Relaxed structures: BaAl2HfO6

In BaAl2HfO6, every Ba atom was replaced by Ca or Pb. Each began in the structure of BaAl2HfO6, and the atoms and the lattice relaxed within its symmetry.

CaAl2HfO6 (R32), unstable to distortion according to a learned potential, relaxed in PBEsol (GPAW):
{"group": "R32", "cell": {"a": 5.218, "c": 12.513}, "sites": [["Al", "6c", 0, 0, 0.2481], ["Ca", "3b", 0, 0, 0.5], ["Hf", "3a", 0, 0, 0], ["O", "9d", 0, 0.3914, 0], ["O", "9e", 0, 0.5729, 0.5]]}

PbAl2HfO6 (R32), held on the lattice of BaAl2HfO6, relaxed in PBEsol (GPAW):
{"group": "R32", "cell": {"a": 5.349, "c": 13.1}, "sites": [["Al", "6c", 0, 0, 0.2467], ["Hf", "3a", 0, 0, 0], ["O", "9d", 0, 0.3843, 0], ["O", "9e", 0, 0.55, 0.5], ["Pb", "3b", 0, 0, 0.5]]}
